Crystal record: V3Mn3Sn2 (Amm2)

The starting structure is that of Mn3Sn (P6_3/mmc), with half of the Mn replaced by V in one ordered arrangement.

How was it computed?
PBEsol: plane-wave DFT (VASP), gave the structure
SevenNet-l3i5: machine-learned potential, relaxed for itself

Computing times, on virtual CPUs of a shared Intel Xeon server
Method | k-points | One run
PBEsol (VASP) | 8×8×8 | 3.1 min on 8 CPUs
r2SCAN (VASP) | 8×8×8 | 4.8 min on 12 CPUs
SevenNet-l3i5 | n/a | under 1 s on 1 CPU
One run is the wall time to compute the 8-atom cell from scratch, at fixed geometry with those k-points, plus any analysis of its bands, orbitals and charges, which differs between methods.

The formation energy's elemental references include antiferromagnetic fcc Mn. The density of states is a broadened average over interpolated bands, and can be 20% or more from the value at the Fermi level itself. The spins were started parallel, and another order may lie lower. The k-mesh alone can make changes of about 3% in the density of states, so its trend here is hardly resolved.

What does the calculation predict?
Property | Method and value
Formation energy (eV/atom) | PBEsol gives −0.004, SevenNet-l3i5 gives −0.049
Spin moment per atom (μB) | PBEsol gives 0.36
Volume per atom (Å³) | PBEsol gives 14.16, SevenNet-l3i5 gives 14.56
Bulk modulus (GPa) | SevenNet-l3i5 gives 144
Density of states at E_F (states/eV per atom) | PBEsol gives 0.88

It has no band gap in PBEsol, and the states at the Fermi level are mainly Mn d and V d.

What is known of its stability?
At 0 K, SevenNet-l3i5 finds no imaginary vibration in a supercell of 64 atoms.

Where are the atoms?
The crystal is orthorhombic (Amm2). Its primitive cell in POSCAR format:
V3Mn3Sn2
1.0
-4.3541 0 0
0 -2.7648 4.7058
0 2.7648 4.7058
V Mn Sn
3 3 2
Direct
0 0.8621 0.8621
0.5 0.7041 0.1563
0.5 0.1563 0.7041
0 0.3037 0.8416
0 0.8416 0.3037
0.5 0.1379 0.1379
0.5 0.6701 0.6701
0 0.3241 0.3241